Crystal record: MoNi3Zn2 (P4/mmm)

This crystal was built from MoRh3Zn2 (P4/mmm) by replacing Rh by Ni.

Our DFT code relaxed the cell in r2SCAN, with our DFT code's soft PAW datasets, plane waves to 500 eV, Gaussian smearing of 0.1 eV. A copy was also relaxed with PBEsol (our DFT code).

Computing times, on virtual CPUs of a shared AMD EPYC server
Method | k-points | One run
r2SCAN (our DFT code) | 13×13×4 | 50 s on 1 CPU
PBEsol (our DFT code) | 13×13×4 | 35 s on 1 CPU
OFR2 (VASP) | 13×13×4 | not given
LAK (VASP) | 13×13×4 | not given
HSE06 (our DFT code) | 11×11×3 | 39 s on 4 CPUs
One run is the wall time to compute the 6-atom cell from scratch, at fixed geometry with those k-points, plus any analysis of its bands, orbitals and charges, which differs between methods.

The properties listed below are for a state with no moment on Ni. The plasma energy is the unscreened one, from the bands' slopes on the Fermi surface, which was sampled on a fine grid of its own, and not on the k-mesh. It is not the plasmon's energy, which is shifted by transitions between bands. Among metals that have been measured, Drude fits to optical data mostly come within 10% of such values for simple and noble metals. They are up to about 40% lower for transition metals and their compounds, and lower still for strongly correlated ones. The mean over directions is a root mean square. The resistivity is only the part that phonons cause in a perfect, ordered crystal, by the Boltzmann equation with harmonic phonons and no thermal expansion. In tests, half of 74 compounds measured 1.1 to 2 times r2SCAN's value, or 1.2 to 2.1 times PBEsol's, in part from their defects. A quarter measured more, carbides often several times as much, and a few about a third less than was computed. The mean over directions is the inverse of the mean conductivity, and is near a polycrystal's value.

The crystal is tetragonal (P4/mmm). Its primitive cell in POSCAR format:
MoNi3Zn2
1.0
2.6518 0 0
0 2.6518 0
0 0 10.2431
Zn Mo Ni
2 1 3
Direct
0 0 0.3404
0 0 0.6596
0 0 0
0.5 0.5 0.5
0.5 0.5 0.1782
0.5 0.5 0.8218

Method | Formation energy (eV/atom) | Volume per atom (Å³) | Resistivity from phonons at 300 K (mean over directions), in μΩ cm | Drude plasma energy (mean over directions), in eV
r2SCAN | −0.159 | 12.01 | 14.2 | 5.25
PBEsol | −0.196 | 11.89 | 13.5 | 5.22

It has no band gap in r2SCAN, and the states at the Fermi level are mainly Ni d and Mo d. It has none in HSE06 either.

At 0 K, r2SCAN finds no imaginary vibration in a supercell of 300 atoms.